Relaxed structures: MgS

One point defect at a time was put into MgS: S vacancy; Li interstitial. The perfect cell has 32 atoms. Its lattice was held, and the atoms relaxed.

A neutral S vacancy in MgS (Fm-3m), 32-atom cell, relaxed in PBE (VASP):
{"group": "Im-3m", "cell": {"a": 10.446}, "sites": [["Mg", "8c", 0.25, 0.25, 0.25], ["Mg", "12d", 0, 0.25, 0.5], ["Mg", "12e", 0, 0, 0.2433], ["S", "6b", 0, 0, 0.5], ["S", "24h", 0, 0.2489, 0.2489]]}

A neutral Li interstitial in MgS (Fm-3m), 32-atom cell, relaxed in PBE (VASP):
{"group": "I-43m", "cell": {"a": 10.446}, "sites": [["Li", "2a", 0, 0, 0], ["Mg", "8c", 0.1402, 0.1402, 0.8598], ["Mg", "24g", 0.1231, 0.1231, 0.3736], ["S", "8c", 0.1244, 0.1244, 0.1244], ["S", "24g", 0.1214, 0.3739, 0.3739]]}
